Hexagonal Gd3Ag2As3 from first principles

The starting structure is that of Ce3Au2Sb3 (P63/mmc), with Ce replaced by Gd, Sb replaced by As, and Au replaced by Ag.

Method
VASP relaxed the atoms and the lattice in PBE+U, with PBE PAW potentials (As, Ag, Gd), a 520 eV cutoff, Gaussian smearing of 0.1 eV, U = 6 eV on Gd f and 7×7×1 k-points along the computed cell's own vectors. The spins are collinear and spin–orbit coupling is left out, so no moment has an orbital part. An atom's moment is the part within a sphere round it, so the atoms' moments needn't add up to the cell's. In a test, a search of spin orders like the one below ended with antiparallel spins for three in four known antiferromagnets, and with parallel ones for seven in eight ferromagnets.

Computing times, on virtual CPUs of a shared Intel Xeon server
Method | k-points | Work | Runs | Total CPU time
PBE+U (VASP) | 7×7×1 | 1 cell of 16 atoms, relaxed | 4 | 4.6 h
A total includes any relaxation, mostly from another method's geometry, and further runs for band edges, spin states, other properties or references, whose cells and meshes can differ.

The PBE+U formation energy is against the pure elements, each relaxed by the same method, and has no fitted corrections. In a test on known compounds, such values lay typically 0.05 eV per atom from measured enthalpies, and over 0.18 in one case of ten. It doesn't show whether the crystal is stable against other compounds.

Structure
The crystal is hexagonal, P63/mmc (No. 194), with a = 4.372 Å, c = 22.466 Å. These and the sites are of the conventional cell, and the computed one has 16 atoms.

Element | Site | Position | Spin moment in PBE+U (μB)
As | 4f | 2/3, 1/3, 0.1498 | −0.04
As | 2a | 0, 0, 0 | −0.07
Ag | 4e | 0, 0, 0.1792 | −0.01
Gd | 4f | 1/3, 2/3, 0.0713 | 6.90
Gd | 2c | 1/3, 2/3, 1/4 | 6.92

Results
Net spin moment of the 16-atom cell: PBE+U gives 42.71 μB
Formation energy: PBE+U gives −0.917 eV/atom
Volume: PBE+U gives 23.25 Å³ per atom

In PBE+U the state given has parallel spins, and no gap or one of under 0.1 eV. Its spins started with sizes of 7 μB on Gd. The crystal was first relaxed from a start with parallel spins, and two other patterns of signs were then tried at that geometry. The first state is the one given. The nearest other had antiparallel spins that don't cancel, with a net moment of 28.34 μB for this cell, and lay within 1 meV per atom of Gd of it, above or below. So small a difference leaves the true order open. The relaxation kept the symmetry of the atoms and their starting spins. Any distortions of under 0.02 Å were then averaged out.